Computed properties of K2AcYSe4 (P2/m)

The starting structure is a calculated one from the Alexandria database (agm004815856).

How was it computed?
The geometry is from r2SCAN (our DFT code, 590 eV cutoff) under symmetry constraints. Single-point runs followed with the hybrid HSE06 (VASP) and AM05+SOC (VASP). Values from PBEsol (our DFT code) follow a separate relaxation.

Computing times, on virtual CPUs of a shared AMD EPYC server
Method | k-points | One run
r2SCAN (our DFT code) | 4×6×4 | 1.7 min on 1 CPU
PBEsol (our DFT code) | 4×6×4 | 73 s on 1 CPU
AM05+SOC (VASP) | 4×6×4 | not given
mTASK (VASP) | 4×6×4 | not given
r2SCAN+SOC (our DFT code) | 4×6×4 | 63 s on 4 CPUs
HSE06 (VASP) | 2×4×2 | not given
DSH (VASP) | 2×4×2 | not given
HSE06+BSE (VASP) | 4×6×4 | not given
One run is the wall time to compute the 8-atom cell from scratch, at fixed geometry with those k-points, plus any analysis of its bands, orbitals and charges, which differs between methods. One run of DSH (VASP) leaves out the run for its permittivity. The time of a method with +BSE in its name includes its semilocal bands and screening, but not the run whose gap it borrows.

Where are the atoms?
The crystal is monoclinic (P2/m). Its primitive cell in POSCAR format:
K2AcYSe4
1.0
7.6173 0 0.0003
0 4.3887 0
-2.5272 0 7.6405
K Se Y Ac
2 4 1 1
Direct
0 0 0
0.5 0.5 0
0.2203 0 0.7085
0.7797 0 0.2915
0.2429 0.5 0.2837
0.7571 0.5 0.7163
0 0.5 0.5
0.5 0 0.5

K has 6 Se at 3.29 to 3.44 Å; Ac has 6 Se at 3.09 to 3.10 Å; Y has 6 Se at 2.91 to 2.95 Å.

What is known of its stability?
At 0 K, r2SCAN finds no imaginary vibration at the zone centre.

What does the calculation predict?
Property | Method and value
Band gap (eV) | r2SCAN gives 2.54, HSE06 gives 3.01, PBEsol gives 2.00, AM05+SOC gives 1.95
Formation energy (eV/atom) | r2SCAN gives −2.063, PBEsol gives −1.759
Volume per atom (Å³) | r2SCAN gives 31.93, PBEsol gives 30.85
Mean static permittivity | r2SCAN gives 11.9, PBEsol gives 13.0
Bulk modulus (GPa) | PBEsol gives 35
Harmonic-mean hole mass (m_e) | r2SCAN gives 0.57, PBEsol gives 0.50

In r2SCAN the gap is nearly direct; the valence edge is mainly Se p; the conduction edge is mainly Y d and Ac d. mTASK in the program VASP disagrees on the band gap, giving 3.92 eV. The hybrid DSH in the program VASP disagrees on the band gap, giving 3.77 eV. Excitons were added by the Bethe-Salpeter equation (HSE06+BSE, in VASP), on r2SCAN bands moved rigidly to the gap of HSE06. The equation's k-mesh and limited bands can put its refractive index 5% off, or 10% near the absorption edge. HSE06's gap is often 1 to 3 eV too narrow in a wide-gap crystal, and about 1 eV in a thin film, which puts the excitons too low by as much, and an index up to 15% too high. In HSE06+BSE, the mean refractive index at 589 nm is 2.58.